Relaxed structures: Cu3Zn

Films of Cu3Zn with (111) faces were cut to different thicknesses. Each has the bulk's composition, and bare surfaces. The in-plane lattice was held at the bulk's, and all atoms relaxed.

The (111) surface of Cu3Zn (Pm-3m), 4.2 Å film, relaxed in r2SCAN (VASP):
8
Lattice="5.1355 0 0 -2.5677 4.4475 0 0 0 15.0907" pbc="T T F"
Zn 2.568 1.482 6.398
Cu 0 1.488 6.542
Cu -1.279 3.703 6.542
Cu 1.279 3.703 6.542
Cu 1.289 0.744 8.549
Cu 3.846 0.744 8.549
Cu 2.568 2.959 8.549
Zn 0 2.965 8.693

The (111) surface of Cu3Zn (Pm-3m), 4.2 Å film, relaxed in PBEsol (VASP):
8
Lattice="5.1165 0 0 -2.5582 4.431 0 0 0 15.0907" pbc="T T F"
Zn 2.558 1.477 6.412
Cu 0 1.482 6.539
Cu -1.275 3.69 6.539
Cu 1.275 3.69 6.539
Cu 1.284 0.741 8.551
Cu 3.833 0.741 8.551
Cu 2.558 2.949 8.551
Zn 0 2.954 8.679

The (111) surface of Cu3Zn (Pm-3m), 6.3 Å film, relaxed in r2SCAN (VASP):
12
Lattice="5.1355 0 0 -2.5677 4.4475 0 0 0 17.1814" pbc="T T F"
Zn 2.568 1.482 6.362
Cu 0 1.48 6.531
Cu -1.286 3.708 6.531
Cu 1.286 3.708 6.531
Cu 1.284 0.741 8.591
Cu 3.852 0.741 8.591
Zn 0 2.965 8.591
Cu 2.568 2.965 8.591
Cu 2.568 0.003 10.651
Cu 1.286 2.222 10.651
Cu 3.849 2.222 10.651
Zn 0 0 10.819

The (111) surface of Cu3Zn (Pm-3m), 6.3 Å film, relaxed in PBEsol (VASP):
12
Lattice="5.1165 0 0 -2.5582 4.431 0 0 0 17.1814" pbc="T T F"
Zn 2.558 1.477 6.369
Cu 0 1.474 6.536
Cu -1.282 3.694 6.536
Cu 1.282 3.694 6.536
Cu 1.279 0.738 8.591
Cu 3.837 0.738 8.591
Zn 0 2.954 8.591
Cu 2.558 2.954 8.591
Cu 2.558 0.003 10.646
Cu 1.282 2.214 10.646
Cu 3.835 2.214 10.646
Zn 0 0 10.812

The (111) surface of Cu3Zn (Pm-3m), 8.4 Å film, relaxed in r2SCAN (VASP):
16
Lattice="5.1355 0 0 -2.5677 4.4475 0 0 0 19.272" pbc="T T F"
Zn 2.568 1.482 6.399
Cu 0 1.48 6.535
Cu -1.286 3.708 6.535
Cu 1.286 3.708 6.535
Cu 1.288 0.744 8.587
Cu 3.847 0.744 8.587
Zn 0 2.965 8.6
Cu 2.568 2.96 8.587
Zn 0 0 10.672
Cu 2.568 0.005 10.685
Cu 1.288 2.221 10.685
Cu 3.847 2.221 10.685
Cu 0 1.485 12.737
Cu -1.281 3.705 12.737
Cu 1.281 3.705 12.737
Zn 2.568 1.482 12.873

The (111) surface of Cu3Zn (Pm-3m), 8.4 Å film, relaxed in PBEsol (VASP):
16
Lattice="5.1165 0 0 -2.5582 4.431 0 0 0 19.272" pbc="T T F"
Zn 2.558 1.477 6.411
Cu 0 1.474 6.547
Cu -1.282 3.694 6.547
Cu 1.282 3.694 6.547
Cu 1.284 0.741 8.594
Cu 3.833 0.741 8.594
Cu 2.558 2.949 8.594
Zn 0 2.954 8.603
Zn 0 0 10.669
Cu 2.558 0.005 10.678
Cu 1.284 2.213 10.678
Cu 3.833 2.213 10.678
Cu 0 1.48 12.725
Cu -1.276 3.691 12.725
Cu 1.276 3.691 12.725
Zn 2.558 1.477 12.861
